HfTiV6 (P21/m)

HfTiV6 was built from TiV3 (P4/nmm) by making a 2 + 2 superlattice of Ti and Hf (100) planes.

r2SCAN: meta-GGA DFT (our DFT code), gave the structure
HSE06: hybrid DFT (our DFT code), relaxed for itself
PBEsol: plane-wave DFT (our DFT code), relaxed for itself
PET-MAD-S 1.6: machine-learned potential, relaxed for itself

Computing times, on virtual CPUs of a shared AMD EPYC server
Method | k-points | One run
r2SCAN (our DFT code) | 10×5×3 | 3 min on 1 CPU
r2SCAN (VASP) | 10×5×3 | not given
PBEsol (our DFT code) | 10×5×3 | 1.7 min on 1 CPU
r2SCAN+D3(BJ) (our DFT code) | 10×5×3 | 2.2 min on 1 CPU
HSE06 (our DFT code) | 10×5×3 | 5.2 min on 12 CPUs
HISS (our DFT code) | 10×5×3 | 4.7 min on 12 CPUs
PET-MAD-S 1.6 | n/a | under 1 s on 1 CPU
One run is the wall time to compute the 16-atom cell from scratch, at fixed geometry with those k-points, plus any analysis of its bands, orbitals and charges, which differs between methods.

HSE06 tends to make a metal's bands too wide and its moments too large, so a GGA is often nearer to measurement. The density of states is a broadened average over interpolated bands, and can be 20% or more from the value at the Fermi level itself.

Method | Formation energy (eV/atom) | Volume per atom (Å³) | Bulk modulus (GPa) | Density of states within 0.4 eV of E_F (states/eV per atom)
r2SCAN | 0.064 | 14.87 | n/a | 1.49
HSE06 | 0.064 | 14.82 | n/a | 0.99
PBEsol | 0.057 | 14.46 | n/a | 1.56
PET-MAD-S 1.6 | 0.059 | 15.05 | 114 | n/a

It has no band gap in r2SCAN, and the states at the Fermi level are mainly V d. It has none in HSE06 or HISS either.

At 0 K, PBEsol finds no imaginary vibration at the zone centre. In r2SCAN it is unstable against its elements.

The crystal is monoclinic (P21/m). Its primitive cell in fractional coordinates:
a, b, c = 3.051, 6.066, 12.864 Å; α, β, γ = 92.01°, 90°, 90°
Hf 0 0.764 0.0806
Hf 0.5 0.486 0.9194
Ti 0 0.2576 0.0868
Ti 0.5 0.9924 0.9132
V 0 0.7622 0.3284
V 0 0.2643 0.3287
V 0.5 0.9857 0.6713
V 0.5 0.4878 0.6716
V 0 0.7445 0.5578
V 0 0.2465 0.5576
V 0.5 0.0035 0.4424
V 0.5 0.5055 0.4422
V 0 0.7387 0.78
V 0 0.2232 0.7758
V 0.5 0.0268 0.2242
V 0.5 0.5113 0.22